Relaxed structures: Ti2W4CN5

In Ti2W4CN5, one C atom in 4 was replaced by B or Cl. All runs used one cell of 48 atoms, in which the atoms and the lattice relaxed.

Ti2W4CN5 (P3m1), relaxed in HSE06:
{"group": "P3m1", "cell": {"a": 2.867, "c": 16.773}, "sites": [["C", "1a", 0, 0, 0.6635], ["N", "1a", 0, 0, 0.0003], ["N", "1a", 0, 0, 0.1668], ["N", "1a", 0, 0, 0.3317], ["N", "1a", 0, 0, 0.5005], ["N", "1a", 0, 0, 0.8366], ["Ti", "1b", "1/3", "2/3", 0.418], ["Ti", "1b", "1/3", "2/3", 0.7478], ["W", "1b", "1/3", "2/3", 0.0838], ["W", "1b", "1/3", "2/3", 0.2521], ["W", "1b", "1/3", "2/3", 0.5833], ["W", "1b", "1/3", "2/3", 0.9155]]}

Ti2W4CN5 (P3m1), relaxed in HISS:
{"group": "P3m1", "cell": {"a": 2.857, "c": 16.719}, "sites": [["C", "1a", 0, 0, 0.6634], ["N", "1a", 0, 0, 0.0003], ["N", "1a", 0, 0, 0.1669], ["N", "1a", 0, 0, 0.3314], ["N", "1a", 0, 0, 0.5006], ["N", "1a", 0, 0, 0.8368], ["Ti", "1b", "1/3", "2/3", 0.4181], ["Ti", "1b", "1/3", "2/3", 0.7475], ["W", "1b", "1/3", "2/3", 0.0838], ["W", "1b", "1/3", "2/3", 0.2523], ["W", "1b", "1/3", "2/3", 0.5834], ["W", "1b", "1/3", "2/3", 0.9154]]}

B substituting for C in Ti2W4CN5 (P3m1), 1 in 4, relaxed in r2SCAN:
{"group": "P3m1", "cell": {"a": 5.769, "c": 16.876}, "sites": [["B", "1b", "1/3", "2/3", 0.6646], ["C", "3d", 0.3339, 0.1669, 0.6632], ["N", "1b", "1/3", "2/3", 0.0007], ["N", "1b", "1/3", "2/3", 0.1671], ["N", "1b", "1/3", "2/3", 0.3316], ["N", "1b", "1/3", "2/3", 0.5001], ["N", "1b", "1/3", "2/3", 0.8379], ["N", "3d", 0.3313, 0.1657, 0.4994], ["N", "3d", 0.3324, 0.1662, 0.8372], ["N", "3d", 0.333, 0.1665, 0.0002], ["N", "3d", 0.3332, 0.1666, 0.1671], ["N", "3d", 0.3334, 0.1667, 0.3316], ["Ti", "1a", 0, 0, 0.418], ["Ti", "1a", 0, 0, 0.7469], ["Ti", "3d", 0.0003, 0.5001, 0.4179], ["Ti", "3d", 0.5016, 0.0032, 0.7483], ["W", "1a", 0, 0, 0.0838], ["W", "1a", 0, 0, 0.252], ["W", "1a", 0, 0, 0.5832], ["W", "1a", 0, 0, 0.9156], ["W", "3d", 0.5001, 0.0002, 0.2521], ["W", "3d", 0.5001, 0.0002, 0.9159], ["W", "3d", 0.5004, 0.0007, 0.0839], ["W", "3d", 0.5009, 0.0018, 0.5829]]}

B substituting for C in Ti2W4CN5 (P3m1), 1 in 4, relaxed in PBEsol:
{"group": "P3m1", "cell": {"a": 5.739, "c": 16.8}, "sites": [["B", "1b", "1/3", "2/3", 0.6649], ["C", "3d", 0.3338, 0.1669, 0.6634], ["N", "1b", "1/3", "2/3", 0.0001], ["N", "1b", "1/3", "2/3", 0.1677], ["N", "1b", "1/3", "2/3", 0.3325], ["N", "1b", "1/3", "2/3", 0.5001], ["N", "1b", "1/3", "2/3", 0.8368], ["N", "3d", 0.3315, 0.1658, 0.4993], ["N", "3d", 0.3325, 0.1662, 0.8363], ["N", "3d", 0.3331, 0.1666, 0.9996], ["N", "3d", 0.3333, 0.1666, 0.1676], ["N", "3d", 0.3335, 0.1667, 0.3325], ["Ti", "1a", 0, 0, 0.4178], ["Ti", "1a", 0, 0, 0.7474], ["Ti", "3d", 0.0002, 0.5001, 0.4177], ["Ti", "3d", 0.5019, 0.0037, 0.7488], ["W", "1a", 0, 0, 0.0838], ["W", "1a", 0, 0, 0.2522], ["W", "1a", 0, 0, 0.583], ["W", "1a", 0, 0, 0.9153], ["W", "3d", 0.5, 0.0001, 0.9156], ["W", "3d", 0.5, 0.0001, 0.2523], ["W", "3d", 0.5003, 0.0006, 0.0838], ["W", "3d", 0.501, 0.002, 0.5826]]}

B substituting for C in Ti2W4CN5 (P3m1), 1 in 4, relaxed in HSE06:
{"group": "P3m1", "cell": {"a": 5.744, "c": 16.777}, "sites": [["B", "1b", "1/3", "2/3", 0.6647], ["C", "3d", 0.3335, 0.1668, 0.6634], ["N", "1b", "1/3", "2/3", 0.0009], ["N", "1b", "1/3", "2/3", 0.1668], ["N", "1b", "1/3", "2/3", 0.3314], ["N", "1b", "1/3", "2/3", 0.5], ["N", "1b", "1/3", "2/3", 0.8379], ["N", "3d", 0.3313, 0.1656, 0.4993], ["N", "3d", 0.332, 0.166, 0.8373], ["N", "3d", 0.3329, 0.1665, 0.0005], ["N", "3d", 0.3333, 0.1666, 0.1668], ["N", "3d", 0.3334, 0.1667, 0.3314], ["Ti", "1a", 0, 0, 0.4179], ["Ti", "1a", 0, 0, 0.747], ["Ti", "3d", 0.0003, 0.5001, 0.4178], ["Ti", "3d", 0.501, 0.0021, 0.7483], ["W", "1a", 0, 0, 0.0839], ["W", "1a", 0, 0, 0.252], ["W", "1a", 0, 0, 0.583], ["W", "1a", 0, 0, 0.9158], ["W", "3d", 0.5001, 0.0002, 0.2521], ["W", "3d", 0.5002, 0.0005, 0.0838], ["W", "3d", 0.5002, 0.0005, 0.916], ["W", "3d", 0.501, 0.0021, 0.5828]]}

Cl substituting for C in Ti2W4CN5 (P3m1), 1 in 4, relaxed in PBEsol:
{"group": "P3m1", "cell": {"a": 5.739, "c": 16.956}, "sites": [["C", "3d", 0.3359, 0.1679, 0.6615], ["Cl", "1b", "1/3", "2/3", 0.6716], ["N", "1b", "1/3", "2/3", 0.0005], ["N", "1b", "1/3", "2/3", 0.1691], ["N", "1b", "1/3", "2/3", 0.3318], ["N", "1b", "1/3", "2/3", 0.4999], ["N", "1b", "1/3", "2/3", 0.8378], ["N", "3d", 0.3319, 0.166, 0.8376], ["N", "3d", 0.3331, 0.1666, 0.3317], ["N", "3d", 0.3334, 0.1667, 0.1685], ["N", "3d", 0.3335, 0.1668, 0.4979], ["N", "3d", 0.3336, 0.1668, 0.9999], ["Ti", "1a", 0, 0, 0.4151], ["Ti", "1a", 0, 0, 0.7485], ["Ti", "3d", 0.0009, 0.5005, 0.4153], ["Ti", "3d", 0.5098, 0.0195, 0.7535], ["W", "1a", 0, 0, 0.084], ["W", "1a", 0, 0, 0.2517], ["W", "1a", 0, 0, 0.5816], ["W", "1a", 0, 0, 0.9165], ["W", "3d", 0.0001, 0.5001, 0.252], ["W", "3d", 0.0013, 0.5007, 0.0844], ["W", "3d", 0.0016, 0.5008, 0.9168], ["W", "3d", 0.5057, 0.0115, 0.5783]]}

Cl substituting for C in Ti2W4CN5 (P3m1), 1 in 4, relaxed in HSE06 (doubtful: this method may have relaxed the cell to another structure than the given one):
{"group": "P3m1", "cell": {"a": 5.735, "c": 17.005}, "sites": [["C", "3d", 0.3356, 0.1678, 0.6608], ["Cl", "1b", "1/3", "2/3", 0.6708], ["N", "1b", "1/3", "2/3", 0.1748], ["N", "1b", "1/3", "2/3", 0.3323], ["N", "1b", "1/3", "2/3", 0.5005], ["N", "1b", "1/3", "2/3", 0.8373], ["N", "1b", "1/3", "2/3", 0.9945], ["N", "3d", 0.3309, 0.1655, 0.8382], ["N", "3d", 0.3324, 0.1662, 0.331], ["N", "3d", 0.3339, 0.167, 0.4986], ["N", "3d", 0.3361, 0.168, 0.1684], ["N", "3d", 0.3361, 0.1681, 0], ["Ti", "1a", 0, 0, 0.4151], ["Ti", "1a", 0, 0, 0.7479], ["Ti", "3d", 0.0005, 0.5003, 0.4159], ["Ti", "3d", 0.5102, 0.0205, 0.753], ["W", "1a", 0, 0, 0.084], ["W", "1a", 0, 0, 0.2509], ["W", "1a", 0, 0, 0.5816], ["W", "1a", 0, 0, 0.9173], ["W", "3d", 0.002, 0.501, 0.2531], ["W", "3d", 0.0035, 0.5017, 0.9157], ["W", "3d", 0.0235, 0.5118, 0.0846], ["W", "3d", 0.5058, 0.0116, 0.5784]]}
